Computed properties of TaPt2S4Se2 (P-3m1)

This crystal was derived from TaSn2S4Se2 (P-3m1; itself made from SnS2 by substitution) by replacing Sn by Pt.

How was it computed?
PBE+D3(BJ): plane-wave DFT (GPAW), gave the structure

Computing times, on virtual CPUs of a shared server
Method | k-points | One run
PBE+D3(BJ) (GPAW) | 11×11×2 | 1.9 min on 2 CPUs
SCAN (VASP) | 11×11×2 | not given
One run is the wall time to compute the 9-atom cell from scratch, at fixed geometry with those k-points, plus any analysis of its bands, orbitals and charges, which differs between methods.

The density of states is a broadened average over interpolated bands, and can be 20% or more from the value at the Fermi level itself. The formation energy's elemental references include the S8 molecule.

Where are the atoms?
The crystal is trigonal (P-3m1). Its primitive cell in fractional coordinates:
a, b, c = 3.551, 3.551, 15.747 Å; α, β, γ = 90°, 90°, 120°
S 0.6667 0.3333 0.908
S 0.3333 0.6667 0.092
S 0.3333 0.6667 0.4312
S 0.6667 0.3333 0.5688
Se 0.3333 0.6667 0.7362
Se 0.6667 0.3333 0.2638
Pt 0 0 0.6471
Pt 0 0 0.3529
Ta 0 0 0

What does the calculation predict?
Formation energy (eV/atom): PBE+D3(BJ) gives −0.613
Volume per atom (Å³): PBE+D3(BJ) gives 19.10
Density of states at E_F (states/eV per atom): PBE+D3(BJ) gives 0.33

It has no band gap in PBE+D3(BJ), and the states at the Fermi level are mainly Ta d and S p.